Cubic CaSrMgMoO6 from first principles

This crystal was modelled from BaSrZnWO6 (F-43m) by replacing W by Mo, then replacing Zn by Mg, then replacing Ba by Ca.

Our DFT code relaxed the cell in r2SCAN, with our DFT code's soft PAW datasets, plane waves to 540 eV, Gaussian smearing of 0.02 eV. A copy was also relaxed with the hybrid HSE06 (our DFT code), PBEsol (our DFT code) and the machine-learned potential PET-MAD-S 1.6.

Computing times, on virtual CPUs of a shared AMD EPYC server
Method | k-points | One run
r2SCAN (our DFT code) | 6×6×6 | 40 s on 1 CPU
PBEsol (our DFT code) | 6×6×6 | 36 s on 1 CPU
MS0 (VASP) | 6×6×6 | not given
r2SCAN+D3(BJ) (our DFT code) | 6×6×6 | 75 s on 1 CPU
HSE06 (our DFT code) | 3×3×3 | 55 s on 1 CPU
r2SCANh (VASP) | 3×3×3 | not given
PET-MAD-S 1.6 | n/a | under 1 s on 1 CPU
One run is the wall time to compute the 10-atom cell from scratch, at fixed geometry with those k-points, plus any analysis of its bands, orbitals and charges, which differs between methods. Semilocal runs correct the energies, forces and stresses of HSE06 (our DFT code) and r2SCANh (VASP) for a coarse k-mesh, and a single run's time leaves them out.

The HSE06 k-mesh is coarse, which can put its gap about 0.05 eV off.

The crystal is cubic (F-43m). Its primitive cell in extended XYZ format, in Å:
10
Lattice="0 3.917 3.917 3.917 0 3.917 3.917 3.917 0" pbc="T T T"
O 0.056 1.959 1.959
O 1.959 1.959 3.861
O 3.861 1.959 1.959
O 1.959 1.959 0.056
O 1.959 0.056 1.959
O 1.959 3.861 1.959
Mg 5.876 5.876 5.876
Sr 3.917 3.917 3.917
Ca 0 0 0
Mo 1.959 1.959 1.959

Mg has 6 O at 2.01 Å; Mo has 6 O at 1.90 Å.

At 0 K, r2SCAN finds it unstable, with imaginary vibration at the zone centre (down to 181i cm⁻¹).

Property | r2SCAN | HSE06 | PBEsol | PET-MAD-S 1.6
Band gap (eV) | 2.41 | 3.47 | 2.06 | n/a
Formation energy (eV/atom) | −2.841 | −2.622 | −2.673 | n/a
Volume per atom (Å³) | 12.02 | 11.97 | 11.93 | 12.02
Harmonic-mean electron mass (m_e) | 1.099 | 1.049 | 1.004 | n/a
Mean electronic permittivity | 4.50 | n/a | 5.00 | n/a
Highest TO phonon at Γ (cm⁻¹) | 866 | 886 | 854 | 863

In r2SCAN the gap is indirect; the valence edge is mainly O p; the conduction edge is mainly Mo d.